Computed properties of MgCd2SeTe2 (Immm)

The starting structure is that of CdTe (Fm-3m), with 1/3 of the Te replaced by Se and 1/3 of the Cd replaced by Mg in one ordered arrangement.

Our DFT code relaxed the cell in PBEsol, with our DFT code's soft PAW datasets, plane waves to 420 eV, Gaussian smearing of 0.1 eV. That geometry also served for MVS (VASP). A copy was also relaxed with the machine-learned potential SevenNet-0 and r2SCAN (our DFT code).

Computing times, on virtual CPUs of a shared AMD EPYC server
Method | k-points | One run
PBEsol (our DFT code) | 9×9×9 | 66 s on 1 CPU
r2SCAN (our DFT code) | 9×9×9 | 60 s on 1 CPU
MVS (VASP) | 9×9×9 | not given
HSEsol (our DFT code) | 5×5×5 | 79 s on 2 CPUs
HSE06 (our DFT code) | 9×9×9 | 60 s on 16 CPUs
SevenNet-0 | n/a | under 1 s on 1 CPU
One run is the wall time to compute the 6-atom cell from scratch, at fixed geometry with those k-points, plus any analysis of its bands, orbitals and charges, which differs between methods.

A machine-learned potential finds that this structure, once disturbed, distorts and gains at least 35 meV per atom. Spin-orbit coupling is left out of the properties listed below, though the crystal holds Te. MVS is the meta-GGA “made very simple”, a forerunner of SCAN. The density of states is a broadened average over interpolated bands, and can be 20% or more from the value at the Fermi level itself.

Property | PBEsol | SevenNet-0 | r2SCAN | MVS
Band gap (eV) | 0.00 | n/a | 0.00 | 0.42
Formation energy (eV/atom) | −0.510 | −0.556 | −0.670 | n/a
Volume per atom (Å³) | 25.10 | 26.58 | 25.91 | n/a
Bulk modulus (GPa) | n/a | 50 | n/a | n/a
Density of states at E_F (states/eV per atom) | 0.29 | n/a | 0.16 | n/a
Highest phonon at Γ (cm⁻¹) | n/a | 197 | 201 | n/a

It has no band gap in PBEsol.

At 0 K, r2SCAN finds it unstable, with imaginary vibration at the zone centre (down to 54i cm⁻¹).

The crystal is orthorhombic (Immm). Its primitive cell in extended XYZ format, in Å:
6
Lattice="-4.1441 0 0 0 5.8158 0 2.072 -2.9079 -6.2491" pbc="T T T"
Mg 0 0 0
Se 0 2.908 0
Cd -2.072 2.908 -1.917
Cd 0 0 -4.332
Te -2.072 0 -2.078
Te 0 2.908 -4.171